Relaxed structures: In4P3As

In In4P3As, one As atom in 4 was replaced by Ge, Sn or Sb. All runs used one cell of 32 atoms, in which the atoms and the lattice relaxed.

In4P3As (Pmm2), relaxed in r2SCAN+SOC (our DFT code):
{"group": "Pmm2", "cell": {"a": 4.209, "b": 8.421, "c": 5.954}, "sites": [["As", "1d", 0.5, 0.5, 0.2505], ["In", "1a", 0, 0, 0.0036], ["In", "1b", 0, 0.5, 0.9883], ["In", "2h", 0.5, 0.2442, 0.5039], ["P", "1c", 0.5, 0, 0.2496], ["P", "2g", 0, 0.2465, 0.75]]}

Ge substituting for As in In4P3As (Pmm2), 1 in 4, relaxed in r2SCAN (our DFT code):
{"group": "Fmm2", "cell": {"a": 16.827, "b": 16.857, "c": 11.927}, "sites": [["As", "4a", 0, 0, 0.2495], ["As", "8d", 0.2498, 0, 0.7504], ["Ge", "4a", 0, 0, 0.7487], ["In", "8c", 0, 0.1261, 0.6246], ["In", "8c", 0, 0.1278, 0.1225], ["In", "8d", 0.1226, 0, 0.8801], ["In", "8d", 0.1249, 0, 0.3818], ["In", "16e", 0.1249, 0.2495, 0.8728], ["In", "16e", 0.2495, 0.1277, 0.6233], ["P", "8b", 0.25, 0.25, 0.25], ["P", "8c", 0, 0.2497, 0.2495], ["P", "16e", 0.1249, 0.1273, 0.4994], ["P", "16e", 0.1255, 0.1267, 0.0004]]}

Ge substituting for As in In4P3As (Pmm2), 1 in 4, relaxed in PBEsol (our DFT code):
{"group": "Fmm2", "cell": {"a": 16.748, "b": 16.776, "c": 11.873}, "sites": [["As", "4a", 0, 0, 0.2494], ["As", "8d", 0.2498, 0, 0.7505], ["Ge", "4a", 0, 0, 0.7486], ["In", "8c", 0, 0.1263, 0.6245], ["In", "8c", 0, 0.128, 0.1223], ["In", "8d", 0.1226, 0, 0.8804], ["In", "8d", 0.1248, 0, 0.3821], ["In", "16e", 0.1249, 0.2495, 0.8727], ["In", "16e", 0.2495, 0.1278, 0.6233], ["P", "8b", 0.25, 0.25, 0.2501], ["P", "8c", 0, 0.2498, 0.2496], ["P", "16e", 0.1248, 0.1274, 0.4995], ["P", "16e", 0.1255, 0.1267, 0.0003]]}

Ge substituting for As in In4P3As (Pmm2), 1 in 4, relaxed in r2SCAN+SOC (our DFT code):
{"group": "Fmm2", "cell": {"a": 16.817, "b": 16.85, "c": 11.927}, "sites": [["As", "4a", 0, 0, 0.2495], ["As", "8d", 0.2497, 0, 0.7504], ["Ge", "4a", 0, 0, 0.7487], ["In", "8c", 0, 0.1261, 0.6246], ["In", "8c", 0, 0.1279, 0.1225], ["In", "8d", 0.1226, 0, 0.8803], ["In", "8d", 0.1249, 0, 0.3818], ["In", "16e", 0.1249, 0.2495, 0.8728], ["In", "16e", 0.2494, 0.1277, 0.6233], ["P", "8b", 0.25, 0.25, 0.25], ["P", "8c", 0, 0.2498, 0.2495], ["P", "16e", 0.1249, 0.1273, 0.4993], ["P", "16e", 0.1255, 0.1267, 0.0004]]}

Ge substituting for As in In4P3As (Pmm2), 1 in 4, relaxed in LDA (CP2K):
{"group": "Fmm2", "cell": {"a": 16.634, "b": 16.661, "c": 11.792}, "sites": [["As", "4a", 0, 0, 0.2495], ["As", "8d", 0.2497, 0, 0.7506], ["Ge", "4a", 0, 0, 0.7486], ["In", "8c", 0, 0.126, 0.6248], ["In", "8c", 0, 0.128, 0.1224], ["In", "8d", 0.1222, 0, 0.88], ["In", "8d", 0.1249, 0, 0.382], ["In", "16e", 0.1248, 0.2495, 0.8728], ["In", "16e", 0.2495, 0.1278, 0.6232], ["P", "8b", 0.25, 0.25, 0.2501], ["P", "8c", 0, 0.2499, 0.2495], ["P", "16e", 0.1247, 0.1274, 0.4996], ["P", "16e", 0.1255, 0.1266, 0.0002]]}

Sn substituting for As in In4P3As (Pmm2), 1 in 4, relaxed in r2SCAN (our DFT code):
{"group": "Fmm2", "cell": {"a": 16.887, "b": 16.933, "c": 11.99}, "sites": [["As", "4a", 0, 0, 0.2497], ["As", "8d", 0.2491, 0, 0.2501], ["In", "8c", 0, 0.1269, 0.1229], ["In", "8c", 0, 0.1324, 0.618], ["In", "8d", 0.1242, 0, 0.3815], ["In", "8d", 0.1286, 0, 0.8873], ["In", "16e", 0.1253, 0.249, 0.8719], ["In", "16e", 0.2489, 0.1283, 0.6243], ["P", "8b", 0.25, 0.25, 0.25], ["P", "8c", 0, 0.2482, 0.2497], ["P", "16e", 0.1259, 0.1281, 0.4973], ["P", "16e", 0.1262, 0.1278, 0.0023], ["Sn", "4a", 0, 0, 0.7483]]}

Sn substituting for As in In4P3As (Pmm2), 1 in 4, relaxed in PBEsol (our DFT code):
{"group": "Fmm2", "cell": {"a": 16.806, "b": 16.849, "c": 11.933}, "sites": [["As", "4a", 0, 0, 0.2496], ["As", "8d", 0.2492, 0, 0.2501], ["In", "8c", 0, 0.1271, 0.1228], ["In", "8c", 0, 0.1326, 0.6178], ["In", "8d", 0.1242, 0, 0.3817], ["In", "8d", 0.1284, 0, 0.8875], ["In", "16e", 0.1253, 0.249, 0.8718], ["In", "16e", 0.2489, 0.1283, 0.6242], ["P", "8b", 0.25, 0.25, 0.2501], ["P", "8c", 0, 0.2483, 0.2498], ["P", "16e", 0.1259, 0.1281, 0.4974], ["P", "16e", 0.1262, 0.1278, 0.0023], ["Sn", "4a", 0, 0, 0.7481]]}

Sn substituting for As in In4P3As (Pmm2), 1 in 4, relaxed in r2SCAN+SOC (our DFT code):
{"group": "Fmm2", "cell": {"a": 16.876, "b": 16.927, "c": 11.99}, "sites": [["As", "4a", 0, 0, 0.2497], ["As", "8d", 0.2493, 0, 0.25], ["In", "8c", 0, 0.127, 0.123], ["In", "8c", 0, 0.1324, 0.6178], ["In", "8d", 0.1243, 0, 0.3814], ["In", "8d", 0.1285, 0, 0.8876], ["In", "16e", 0.1253, 0.249, 0.8719], ["In", "16e", 0.2488, 0.1283, 0.6243], ["P", "8b", 0.25, 0.25, 0.25], ["P", "8c", 0, 0.2483, 0.2497], ["P", "16e", 0.1259, 0.1281, 0.4972], ["P", "16e", 0.1262, 0.1278, 0.0024], ["Sn", "4a", 0, 0, 0.7482]]}

Sn substituting for As in In4P3As (Pmm2), 1 in 4, relaxed in LDA (CP2K):
{"group": "Fmm2", "cell": {"a": 16.696, "b": 16.732, "c": 11.848}, "sites": [["As", "4a", 0, 0, 0.2496], ["As", "8d", 0.2492, 0, 0.2502], ["In", "8c", 0, 0.1271, 0.1227], ["In", "8c", 0, 0.1319, 0.6185], ["In", "8d", 0.1243, 0, 0.3817], ["In", "8d", 0.1279, 0, 0.8866], ["In", "16e", 0.1253, 0.2491, 0.8719], ["In", "16e", 0.2489, 0.1283, 0.6241], ["P", "8b", 0.25, 0.25, 0.2501], ["P", "8c", 0, 0.2484, 0.2497], ["P", "16e", 0.1258, 0.1281, 0.4977], ["P", "16e", 0.1262, 0.1277, 0.0021], ["Sn", "4a", 0, 0, 0.7483]]}

Sb substituting for As in In4P3As (Pmm2), 1 in 4, relaxed in r2SCAN (our DFT code):
{"group": "Fmm2", "cell": {"a": 16.918, "b": 16.927, "c": 11.966}, "sites": [["As", "4a", 0, 0, 0.2498], ["As", "8d", 0.2483, 0, 0.2497], ["In", "8c", 0, 0.1268, 0.1231], ["In", "8c", 0, 0.134, 0.6168], ["In", "8d", 0.1241, 0, 0.3808], ["In", "8d", 0.131, 0, 0.8873], ["In", "16e", 0.1255, 0.2494, 0.8722], ["In", "16e", 0.2494, 0.1284, 0.6241], ["P", "8b", 0.25, 0.25, 0.2502], ["P", "8c", 0, 0.2482, 0.2501], ["P", "16e", 0.1259, 0.1277, 0.498], ["P", "16e", 0.126, 0.1277, 0.0019], ["Sb", "4a", 0, 0, 0.7496]]}

Sb substituting for As in In4P3As (Pmm2), 1 in 4, relaxed in PBEsol (our DFT code):
{"group": "Fmm2", "cell": {"a": 16.836, "b": 16.847, "c": 11.911}, "sites": [["As", "4a", 0, 0, 0.2497], ["As", "8d", 0.2483, 0, 0.2496], ["In", "8c", 0, 0.127, 0.123], ["In", "8c", 0, 0.1341, 0.6167], ["In", "8d", 0.1241, 0, 0.3811], ["In", "8d", 0.1309, 0, 0.8876], ["In", "16e", 0.1254, 0.2494, 0.8721], ["In", "16e", 0.2493, 0.1286, 0.624], ["P", "8b", 0.25, 0.25, 0.2503], ["P", "8c", 0, 0.2482, 0.2502], ["P", "16e", 0.1259, 0.1278, 0.498], ["P", "16e", 0.1259, 0.1278, 0.0019], ["Sb", "4a", 0, 0, 0.7494]]}

Sb substituting for As in In4P3As (Pmm2), 1 in 4, relaxed in r2SCAN+SOC (our DFT code):
{"group": "Fmm2", "cell": {"a": 16.912, "b": 16.921, "c": 11.962}, "sites": [["As", "4a", 0, 0, 0.2498], ["As", "8d", 0.2483, 0, 0.2497], ["In", "8c", 0, 0.1268, 0.1231], ["In", "8c", 0, 0.134, 0.6168], ["In", "8d", 0.1241, 0, 0.3808], ["In", "8d", 0.131, 0, 0.8873], ["In", "16e", 0.1255, 0.2494, 0.8722], ["In", "16e", 0.2494, 0.1284, 0.6241], ["P", "8b", 0.25, 0.25, 0.2502], ["P", "8c", 0, 0.2482, 0.2501], ["P", "16e", 0.1259, 0.1277, 0.498], ["P", "16e", 0.126, 0.1277, 0.0019], ["Sb", "4a", 0, 0, 0.7495]]}

Sb substituting for As in In4P3As (Pmm2), 1 in 4, relaxed in LDA (CP2K):
{"group": "Fmm2", "cell": {"a": 16.726, "b": 16.734, "c": 11.83}, "sites": [["As", "4a", 0, 0, 0.2498], ["As", "8d", 0.2484, 0, 0.2496], ["In", "8c", 0, 0.127, 0.123], ["In", "8c", 0, 0.1339, 0.6169], ["In", "8d", 0.1241, 0, 0.381], ["In", "8d", 0.1308, 0, 0.8872], ["In", "16e", 0.1254, 0.2494, 0.8721], ["In", "16e", 0.2494, 0.1285, 0.624], ["P", "8b", 0.25, 0.25, 0.2503], ["P", "8c", 0, 0.2483, 0.2502], ["P", "16e", 0.1259, 0.1278, 0.498], ["P", "16e", 0.1259, 0.1278, 0.0019], ["Sb", "4a", 0, 0, 0.7495]]}
